Orthorhombic CoZn4O5 from first principles

The starting structure is that of ZnO (Fm-3m), with 1/5 of the Zn replaced by Co in one ordered arrangement.

PBE: plane-wave DFT (VASP), gave the structure
MACE-MPA-0: machine-learned potential, relaxed for itself
LAK: meta-GGA DFT (VASP), at the PBE geometry

Computing times, on virtual CPUs of a shared server
Method | k-points | One run
PBE (VASP) | 10×10×10 | 3.3 min on 12 CPUs
LAK (VASP) | 10×10×10 | 24 min on 16 CPUs
MACE-MPA-0 | n/a | under 1 s on 1 CPU
One run is the wall time to compute the 10-atom cell from scratch, at fixed geometry with those k-points, plus any analysis of its bands, orbitals and charges, which differs between methods.

The density of states is a broadened average over interpolated bands, and can be 20% or more from the value at the Fermi level itself. The orbitals' densities at the program's own Fermi level add up to more than the PBE density of states. Two such values in three are over 10% too low, and some by half. PBE often misses the gap of magnetic compounds like this one. The spins were started parallel, and another order may lie lower.

data_CoZn4O5
_symmetry_space_group_name_H-M 'Immm'
_symmetry_Int_Tables_number 71
_cell_length_a 3.033
_cell_length_b 4.341
_cell_length_c 15.339
_cell_angle_alpha 90
_cell_angle_beta 90
_cell_angle_gamma 90
loop_
_atom_site_label
_atom_site_fract_x
_atom_site_fract_y
_atom_site_fract_z
O1 0.5 0 0.0992
O2 0 0.5 0.2
O3 0 0.5 0
Co1 0 0 0
Zn1 0 0 0.4008
Zn2 0 0 0.1999

At 0 K, MACE-MPA-0 finds no imaginary vibration in a supercell of 80 atoms.

Property | Method and value
Formation energy (eV/atom) | PBE gives −1.128
Spin moment per atom (μB) | PBE gives 0.30, LAK gives 0.30
Volume per atom (Å³) | PBE gives 10.10, MACE-MPA-0 gives 10.19
Bulk modulus (GPa) | MACE-MPA-0 gives 169
Density of states within 0.4 eV of E_F (states/eV per atom) | PBE gives 0.32, LAK gives 0.21

It has no band gap in PBE, and the states at the Fermi level are mainly Co d. The force field rigid-ion Morse disagrees on the volume per atom, giving 9.15 Å³.